Relaxed structures: HfV2O6

In HfV2O6, the spins of the V atoms were started parallel, alternating in sign from one plane of V to the next, or absent. Indices refer to the conventional cell of the ordered crystal (C222). On the hexagonal axes of the simpler crystal in which V and Hf aren't told apart, (110) is of the type {10-10}. The atoms, the lattice and the sizes of the moments relaxed in each state.

HfV2O6 (C222), spins ferromagnetic, relaxed in PBE (VASP):
{"group": "C222", "cell": {"a": 5.646, "b": 10.288, "c": 6.414}, "sites": [["Hf", "2b", 0, 0.5, 0], ["O", "4h", 0, 0.2238, 0.5], ["O", "8l", 0.1947, 0.3885, 0.8236], ["V", "4k", 0.25, 0.25, 0.6631]]}

HfV2O6 (C222), spins alternating (110) planes, relaxed in PBE (VASP):
{"group": "C222", "cell": {"a": 5.622, "b": 10.32, "c": 6.406}, "sites": [["Hf", "2c", 0, 0.5, 0.5], ["O", "4g", 0, 0.2275, 0], ["O", "8l", 0.1958, 0.3886, 0.3238], ["V", "4k", 0.25, 0.25, 0.1649]]}

HfV2O6 (C222), no spin, relaxed in PBE (VASP):
{"group": "C222", "cell": {"a": 5.601, "b": 10.336, "c": 6.398}, "sites": [["Hf", "2b", 0, 0.5, 0], ["O", "4h", 0, 0.2269, 0.5], ["O", "8l", 0.1967, 0.3887, 0.8237], ["V", "4k", 0.25, 0.25, 0.6652]]}
